PdNiAu2Sn6 (P21/c)

The starting structure is a calculated one from the Alexandria database (agm004970252).

We optimised the atoms and lattice with plane-wave r2SCAN in our DFT code, keeping the symmetry. We then ran the hybrid HSE06 (our DFT code) on the result. For comparison we relaxed it with PBEsol (our DFT code) and the machine-learned potential MACE-MPA-0.

Computing times, on virtual CPUs of a shared AMD EPYC server
Method | k-points | One run
r2SCAN (our DFT code) | 5×5×3 | 2 min on 2 CPUs
r2SCAN (VASP) | 5×5×3 | not given
PBEsol (our DFT code) | 5×5×3 | 65 s on 2 CPUs
r2SCAN+rVV10 (our DFT code) | 5×5×3 | 81 s on 2 CPUs
HSE06 (our DFT code) | 5×5×3 | 88 s on 12 CPUs
MACE-MPA-0 | n/a | under 1 s on 1 CPU
One run is the wall time to compute the 20-atom cell from scratch, at fixed geometry with those k-points, plus any analysis of its bands, orbitals and charges, which differs between methods.

The properties listed below are for a state with no moment on Ni. HSE06 tends to make a metal's bands too wide and its moments too large, so a GGA is often nearer to measurement. The density of states is a broadened average over interpolated bands, and can be 20% or more from the value at the Fermi level itself.

Monoclinic, P21/c (No. 14), with a = 7.159 Å, b = 6.487 Å, c = 11.789 Å, β = 126.7°
Ni 2a (0, 0, 0)
Pd 2d (1/2, 0, 1/2)
Sn 4e (0.910, 0.334, 0.0767), 4e (0.229, 0.340, 0.4142), 4e (0.393, 0.046, 0.2402)
Au 4e (0.232, 0.662, 0.2527)

At 0 K, PBEsol finds a vibration that is very soft or unstable.

Property | r2SCAN | HSE06 | PBEsol | MACE-MPA-0
Formation energy (eV/atom) | −0.142 | n/a | −0.246 | −0.210
Volume per atom (Å³) | 21.94 | n/a | 21.29 | 22.52
Bulk modulus (GPa) | n/a | n/a | 78 | 56
Density of states within 0.4 eV of E_F (states/eV per atom) | 0.39 | 0.33 | 0.41 | n/a
Highest phonon at Γ (cm⁻¹) | n/a | n/a | 225 | 205

It has no band gap in r2SCAN. It has none in HSE06 either.